Relaxed structures: Ba2Pd6GaAs

Films of Ba2Pd6GaAs were cut with (10-10) or (11-20) faces. Each has the bulk's composition, and bare surfaces. Indices refer to the conventional cell of the ordered crystal (R-3m). The in-plane lattice was held at the bulk's, and all atoms relaxed.

The (10-10) surface of Ba2Pd6GaAs (R-3m), 7.6 Å film, relaxed in r2SCAN:
40
Lattice="6.6666 0 0 0 17.0832 0 0 0 20.2887" pbc="T T F"
Pd 0 14.071 6.815
Pd 1.971 9.294 7.12
Pd 4.695 9.294 7.12
Ba 3.333 15.487 7.156
As 3.333 2.822 7.522
Ba 3.333 6.366 7.509
Pd 0 7.596 7.8
Ga 3.333 11.276 7.89
Ba 0 1.315 8.254
Ga 0 5.344 8.704
Pd 1.978 13.25 8.707
Pd 4.689 13.25 8.707
Ba 0 10.745 8.879
As 0 15.072 8.896
Pd 3.333 1.003 9.121
Pd 1.838 3.803 9.171
Pd 4.829 3.803 9.171
Pd 3.333 9.153 9.431
Pd 1.361 7.033 10.137
Pd 5.305 7.033 10.137
Pd 1.972 15.745 10.151
Pd 4.695 15.745 10.151
Pd 0 13.624 10.858
Pd 1.496 1.891 11.118
Pd 5.171 1.891 11.118
Pd 0 4.691 11.168
As 3.333 7.705 11.393
Ba 3.333 12.032 11.409
Ga 3.333 0.35 11.585
Pd 1.355 9.527 11.582
Pd 5.311 9.527 11.582
Ba 3.333 4.379 12.034
Ga 0 11.502 12.399
Pd 3.333 15.181 12.488
As 0 2.872 12.766
Ba 0 16.412 12.779
Ba 0 7.29 13.133
Pd 1.362 13.484 13.169
Pd 5.305 13.484 13.169
Pd 3.333 8.707 13.474

The (10-10) surface of Ba2Pd6GaAs (R-3m), 7.6 Å film, relaxed in PBEsol:
40
Lattice="6.6144 0 0 0 16.88 0 0 0 20.2887" pbc="T T F"
Pd 0 13.766 6.878
Pd 1.955 9.177 7.162
Pd 4.66 9.177 7.162
Ba 3.307 15.298 7.207
As 3.307 2.794 7.52
Ba 3.307 6.312 7.545
Pd 0 7.531 7.856
Ga 3.307 11.157 7.925
Ba 0 1.302 8.299
Ga 0 5.26 8.679
Pd 1.963 13.117 8.763
Pd 4.651 13.117 8.763
Ba 0 10.642 8.886
As 0 14.92 8.873
Pd 3.307 1.021 9.136
Pd 1.848 3.762 9.184
Pd 4.767 3.762 9.184
Pd 3.307 9.01 9.451
Pd 1.358 6.903 10.15
Pd 5.256 6.903 10.15
Pd 1.949 15.603 10.139
Pd 4.666 15.603 10.139
Pd 0 13.497 10.838
Pd 1.46 1.865 11.105
Pd 5.155 1.865 11.105
Pd 0 4.606 11.152
As 3.307 7.586 11.416
Ba 3.307 11.865 11.403
Pd 1.344 9.39 11.526
Pd 5.271 9.39 11.526
Ga 3.307 0.366 11.61
Ba 3.307 4.324 11.99
Ga 0 11.35 12.364
Pd 3.307 14.975 12.433
Ba 0 16.195 12.743
As 0 2.833 12.769
Ba 0 7.209 13.082
Pd 1.353 13.33 13.126
Pd 5.262 13.33 13.126
Pd 3.307 8.741 13.41

The (11-20) surface of Ba2Pd6GaAs (R-3m), 9.9 Å film, relaxed in r2SCAN:
30
Lattice="9.5751 -0.0187 0 -0.2787 6.8675 0 0 0 22.3171" pbc="T T F"
Pd 5.124 1.304 6.612
Pd 4.172 5.545 6.612
As -0.139 3.434 7.752
Ga 4.648 3.424 7.797
Ba 2.146 0.545 7.877
Pd 7.085 2.778 7.896
Pd 2.212 4.07 7.896
Ba 7.15 6.304 7.877
Pd 5.158 1.416 9.246
Pd 4.138 5.432 9.246
Pd 9.075 2.008 9.76
Pd 0.222 4.841 9.76
Ga 0 0 11.159
As 4.788 -0.009 11.159
Pd 7.161 0.625 11.159
Ba 2.526 2.993 11.159
Ba 6.77 3.856 11.159
Pd 2.136 6.224 11.159
Pd 9.075 2.008 12.557
Pd 0.222 4.841 12.557
Pd 5.158 1.416 13.071
Pd 4.138 5.432 13.071
Ba 2.146 0.545 14.44
Pd 7.085 2.778 14.421
Pd 2.212 4.07 14.421
Ba 7.15 6.304 14.44
Ga 4.648 3.424 14.52
As -0.139 3.434 14.565
Pd 5.124 1.304 15.705
Pd 4.172 5.545 15.705

The (11-20) surface of Ba2Pd6GaAs (R-3m), 9.9 Å film, relaxed in PBEsol:
30
Lattice="9.4865 0.0001 0 -0.2628 6.7951 0 0 0 22.3171" pbc="T T F"
Pd 5.114 1.278 6.644
Pd 4.109 5.517 6.644
As -0.131 3.398 7.769
Ga 4.612 3.398 7.8
Ba 2.134 0.551 7.909
Pd 7.036 2.756 7.94
Pd 2.187 4.039 7.94
Ba 7.089 6.244 7.909
Pd 5.122 1.399 9.257
Pd 4.102 5.396 9.257
Pd 8.999 2.023 9.777
Pd 0.225 4.772 9.777
Ga 0 0 11.159
As 4.743 0 11.159
Pd 7.089 0.66 11.159
Ba 2.528 2.958 11.159
Ba 6.696 3.837 11.159
Pd 2.135 6.135 11.159
Pd 8.999 2.023 12.54
Pd 0.225 4.772 12.54
Pd 5.122 1.399 13.06
Pd 4.102 5.396 13.06
Ba 2.134 0.551 14.408
Pd 7.036 2.756 14.378
Pd 2.187 4.039 14.378
Ba 7.089 6.244 14.408
As -0.131 3.398 14.548
Ga 4.612 3.398 14.517
Pd 5.114 1.278 15.673
Pd 4.109 5.517 15.673
